Relaxed structures: BiSeO

In BiSeO, every Se atom was replaced by S or Te. Each began in the structure of BiSeO, and the atoms and the lattice relaxed within its symmetry.

BiSeO (I4/mmm), relaxed in SG4 (VASP):
{"group": "I4/mmm", "cell": {"a": 3.971, "c": 15.325}, "sites": [["Bi", "4e", 0, 0, 0.1678], ["O", "4d", 0, 0.5, 0.25], ["Se", "4e", 0, 0, 0.4233]]}

BiSO (I4/mmm), relaxed in PBEsol (VASP):
{"group": "I4/mmm", "cell": {"a": 3.909, "c": 14.533}, "sites": [["Bi", "4e", 0, 0, 0.162], ["O", "4d", 0, 0.5, 0.25], ["S", "4e", 0, 0, 0.4289]]}

BiSO (I4/mmm), relaxed in SG4 (VASP):
{"group": "I4/mmm", "cell": {"a": 3.905, "c": 14.483}, "sites": [["Bi", "4e", 0, 0, 0.1617], ["O", "4d", 0, 0.5, 0.25], ["S", "4e", 0, 0, 0.4288]]}

BiTeO (I4/mmm), unstable to distortion according to a learned potential, relaxed in PBEsol (VASP):
{"group": "I4/mmm", "cell": {"a": 4.077, "c": 16.794}, "sites": [["Bi", "4e", 0, 0, 0.1774], ["O", "4d", 0, 0.5, 0.25], ["Te", "4e", 0, 0, 0.4187]]}

BiTeO (I4/mmm), unstable to distortion according to a learned potential, relaxed in SG4 (VASP):
{"group": "I4/mmm", "cell": {"a": 4.07, "c": 16.716}, "sites": [["Bi", "4e", 0, 0, 0.177], ["O", "4d", 0, 0.5, 0.25], ["Te", "4e", 0, 0, 0.4184]]}

BiTeO (I4/mmm), held on the lattice of BiSeO, relaxed in PBEsol (VASP):
{"group": "I4/mmm", "cell": {"a": 3.976, "c": 15.379}, "sites": [["Bi", "4e", 0, 0, 0.1713], ["O", "4d", 0, 0.5, 0.25], ["Te", "4e", 0, 0, 0.4148]]}

BiTeO (I4/mmm), held on the lattice of BiSeO, relaxed in SG4 (VASP):
{"group": "I4/mmm", "cell": {"a": 3.971, "c": 15.325}, "sites": [["Bi", "4e", 0, 0, 0.171], ["O", "4d", 0, 0.5, 0.25], ["Te", "4e", 0, 0, 0.4145]]}

BiTeO (I4/mmm), held on the lattice of BiSeO, relaxed in r2SCAN (VASP):
{"group": "I4/mmm", "cell": {"a": 3.998, "c": 15.532}, "sites": [["Bi", "4e", 0, 0, 0.1723], ["O", "4d", 0, 0.5, 0.25], ["Te", "4e", 0, 0, 0.4158]]}
